Crystal record: LuScNi2Al4 (C2/m)

LuScNi2Al4 was built from ScNiAl2 (Cmcm) by making a 2 + 2 superlattice of Sc and Lu (001) planes.

How was it computed?
VASP relaxed the cell in r2SCAN, with PBE PAW potentials (Al, Sc_sv, Ni, Lu), a 500 eV cutoff, Gaussian smearing of 0.1 eV. A copy was also relaxed with the machine-learned potential SevenNet-l3i5.

Computing times, on virtual CPUs of a shared Intel Xeon server
Method | k-points | One run
r2SCAN (VASP) | 8×8×2 | not given
r2SCAN (GPAW) | 8×8×2 | 73 min on 8 CPUs
SevenNet-l3i5 | n/a | 1 s on 1 CPU
One run is the wall time to compute the 16-atom cell from scratch, at fixed geometry with those k-points, plus any analysis of its bands, orbitals and charges, which differs between methods.

The properties listed below are for a state with no moment on Ni. The density of states is a broadened average over interpolated bands, and can be 20% or more from the value at the Fermi level itself. The k-mesh alone can make changes of about 3% in the density of states, so its trend here is hardly resolved.

Where are the atoms?
{"space_group": "C2/m (No. 12)", "abc_angstrom": [9.65, 4.018, 13.43], "angles": [90, 90.02, 90], "sites": [["Al", "4i", 0.3476, 0, 0.4725], ["Al", "4i", 0.6496, 0, 0.0249], ["Al", "4i", 0.6503, 0, 0.2202], ["Al", "4i", 0.3483, 0, 0.2724], ["Lu", "4i", 0.0636, 0, 0.3731], ["Sc", "4i", 0.0659, 0, 0.8773], ["Ni", "4i", 0.215, 0, 0.6267], ["Ni", "4i", 0.2082, 0, 0.1232]]}

What is known of its stability?
At 0 K, SevenNet-l3i5 finds no imaginary vibration in a supercell of 64 atoms.

What does the calculation predict?
Method | Formation energy (eV/atom) | Volume per atom (Å³) | Bulk modulus (GPa) | Density of states within 0.4 eV of E_F (states/eV per atom)
r2SCAN | −0.692 | 16.28 | n/a | 0.40
SevenNet-l3i5 | −0.674 | 16.49 | 99 | n/a

It has no band gap in r2SCAN.